Na2Au4CdS4 (Ibam)

This crystal was built from K2Au4CdS4 (Ibam) by replacing K by Na.

VASP relaxed the cell in PBE, with PBE PAW potentials (Na_pv, S, Cd, Au), a 450 eV cutoff, Gaussian smearing of 0.02 eV. That geometry also served for the hybrid HSE06@PBE (GPAW). A copy was also relaxed with the machine-learned potential PET-MAD-S 1.6.

Computing times, on virtual CPUs of a shared server
Method | k-points | One run
PBE (VASP) | 4×4×4 | not given
HSE06@PBE (GPAW) | 2×2×2 | 4.8 min on 6 CPUs
PET-MAD-S 1.6 | n/a | under 1 s on 1 CPU
One run is the wall time to compute the 22-atom cell from scratch, at fixed geometry with those k-points, plus any analysis of its bands, orbitals and charges, which differs between methods.

The formation energy's elemental references include the S8 molecule.

data_Na2Au4CdS4
_symmetry_space_group_name_H-M 'Ibam'
_symmetry_Int_Tables_number 72
_cell_length_a 6.831
_cell_length_b 10.227
_cell_length_c 14.639
_cell_angle_alpha 90
_cell_angle_beta 90
_cell_angle_gamma 90
loop_
_atom_site_label
_atom_site_fract_x
_atom_site_fract_y
_atom_site_fract_z
S1 0.2122 0.1206 0.3797
Na1 0.1454 0.1635 0
Cd1 0 0 0.25
Au1 0 0.5 0.1184
Au2 0.25 0.25 0.25

Na has 4 S at 2.99 to 3.04 Å.

Property | Method and value
Band gap (eV) | PBE gives 1.49, HSE06@PBE gives 2.23
Formation energy (eV/atom) | PBE gives −0.503, PET-MAD-S 1.6 gives −0.617
Volume per atom (Å³) | PBE gives 23.24, PET-MAD-S 1.6 gives 22.58
Bulk modulus (GPa) | PET-MAD-S 1.6 gives 33
Harmonic-mean electron mass (m_e) | PBE gives 0.362
Harmonic-mean hole mass (m_e) | PBE gives 1.07

In PBE the gap is indirect; the valence edge is mainly S p and Au d; the conduction edge is mainly Cd s, Au p and S p.

At 0 K, PET-MAD-S 1.6 finds no imaginary vibration at the zone centre.